Relaxed structures: KBiZr2O6

In KBiZr2O6, every Zr atom was replaced by Sn or Hf. Each began in the structure of KBiZr2O6, and the atoms and the lattice relaxed within its symmetry.

KBiZr2O6 (R3), relaxed in BEEF-vdW (VASP):
{"group": "R3", "cell": {"a": 5.896, "c": 14.828}, "sites": [["Bi", "3a", 0, 0, 0.5369], ["K", "3a", 0, 0, 0.0002], ["O", "9b", 0.0981, 0.3342, 0.8221], ["O", "9b", 0.141, 0.7867, 0.3116], ["Zr", "3a", 0, 0, 0.2412], ["Zr", "3a", 0, 0, 0.7537]]}

KBiZr2O6 (R3), relaxed in LAK (VASP):
{"group": "R3", "cell": {"a": 5.883, "c": 14.731}, "sites": [["Bi", "3a", 0, 0, 0.5363], ["K", "3a", 0, 0, 0.0014], ["O", "9b", 0.0973, 0.3349, 0.8222], ["O", "9b", 0.1393, 0.7825, 0.3111], ["Zr", "3a", 0, 0, 0.2417], ["Zr", "3a", 0, 0, 0.7537]]}

KBiZr2O6 (R3), relaxed in HSE12s (VASP):
{"group": "R3", "cell": {"a": 5.815, "c": 14.572}, "sites": [["Bi", "3a", 0, 0, 0.4615], ["K", "3a", 0, 0, 0.9999], ["O", "9b", 0.0015, 0.4371, 0.5104], ["O", "9b", 0.0255, 0.5477, 0.0225], ["Zr", "3a", 0, 0, 0.2468], ["Zr", "3a", 0, 0, 0.7602]]}

KBiZr2O6 (R3), relaxed in optB88-vdW (SIESTA):
{"group": "R3", "cell": {"a": 5.858, "c": 14.605}, "sites": [["Bi", "3a", 0, 0, 0.4706], ["K", "3a", 0, 0, 0.0012], ["O", "9b", 0.002, 0.4209, 0.5108], ["O", "9b", 0.0192, 0.5535, 0.019], ["Zr", "3a", 0, 0, 0.2491], ["Zr", "3a", 0, 0, 0.7566]]}

KBiSn2O6 (R3), relaxed in PBEsol (VASP):
{"group": "R3", "cell": {"a": 5.749, "c": 14.219}, "sites": [["Bi", "3a", 0, 0, 0.4728], ["K", "3a", 0, 0, 0.0017], ["O", "9b", 0.0021, 0.419, 0.5084], ["O", "9b", 0.0256, 0.5599, 0.0196], ["Sn", "3a", 0, 0, 0.2509], ["Sn", "3a", 0, 0, 0.7574]]}

KBiSn2O6 (R3), relaxed in BEEF-vdW (VASP):
{"group": "R3", "cell": {"a": 5.842, "c": 14.483}, "sites": [["Bi", "3a", 0, 0, 0.4712], ["K", "3a", 0, 0, 0.0015], ["O", "9b", 0.0018, 0.419, 0.5087], ["O", "9b", 0.0254, 0.5587, 0.02], ["Sn", "3a", 0, 0, 0.2504], ["Sn", "3a", 0, 0, 0.7578]]}

KBiSn2O6 (R3), relaxed in LAK (VASP):
{"group": "R3", "cell": {"a": 5.769, "c": 14.27}, "sites": [["Bi", "3a", 0, 0, 0.4722], ["K", "3a", 0, 0, 0.0016], ["O", "9b", 0.0014, 0.4257, 0.5085], ["O", "9b", 0.0246, 0.5545, 0.0196], ["Sn", "3a", 0, 0, 0.2509], ["Sn", "3a", 0, 0, 0.758]]}

KBiSn2O6 (R3), relaxed in optB88-vdW (SIESTA):
{"group": "R3", "cell": {"a": 5.857, "c": 14.403}, "sites": [["Bi", "3a", 0, 0, 0.5255], ["K", "3a", 0, 0, 0.9982], ["O", "9b", 0.0817, 0.3372, 0.8245], ["O", "9b", 0.125, 0.7654, 0.3139], ["Sn", "3a", 0, 0, 0.2442], ["Sn", "3a", 0, 0, 0.7498]]}

KBiHf2O6 (R3), relaxed in PBEsol (VASP):
{"group": "R3", "cell": {"a": 5.754, "c": 14.376}, "sites": [["Bi", "3a", 0, 0, 0.5315], ["Hf", "3a", 0, 0, 0.2416], ["Hf", "3a", 0, 0, 0.7503], ["K", "3a", 0, 0, 0.9987], ["O", "9b", 0.0932, 0.3352, 0.823], ["O", "9b", 0.1391, 0.785, 0.314]]}

KBiHf2O6 (R3), relaxed in BEEF-vdW (VASP):
{"group": "R3", "cell": {"a": 5.845, "c": 14.649}, "sites": [["Bi", "3a", 0, 0, 0.5347], ["Hf", "3a", 0, 0, 0.2405], ["Hf", "3a", 0, 0, 0.7518], ["K", "3a", 0, 0, 0.9989], ["O", "9b", 0.1024, 0.3342, 0.8227], ["O", "9b", 0.1433, 0.7899, 0.313]]}

KBiHf2O6 (R3), relaxed in LAK (VASP):
{"group": "R3", "cell": {"a": 5.821, "c": 14.537}, "sites": [["Bi", "3a", 0, 0, 0.5346], ["Hf", "3a", 0, 0, 0.2408], ["Hf", "3a", 0, 0, 0.7521], ["K", "3a", 0, 0, 0.9998], ["O", "9b", 0.1042, 0.3346, 0.8228], ["O", "9b", 0.1433, 0.7881, 0.3124]]}

KBiHf2O6 (R3), relaxed in HSE12s (VASP):
{"group": "R3", "cell": {"a": 5.763, "c": 14.413}, "sites": [["Bi", "3a", 0, 0, 0.4632], ["Hf", "3a", 0, 0, 0.2479], ["Hf", "3a", 0, 0, 0.7604], ["K", "3a", 0, 0, 0.0008], ["O", "9b", 0.0013, 0.4417, 0.5101], ["O", "9b", 0.0242, 0.5436, 0.0215]]}

KBiHf2O6 (R3), relaxed in optB88-vdW (SIESTA):
{"group": "R3", "cell": {"a": 5.817, "c": 14.493}, "sites": [["Bi", "3a", 0, 0, 0.5282], ["Hf", "3a", 0, 0, 0.2428], ["Hf", "3a", 0, 0, 0.75], ["K", "3a", 0, 0, 0.998], ["O", "9b", 0.0925, 0.335, 0.8229], ["O", "9b", 0.1351, 0.7836, 0.3151]]}
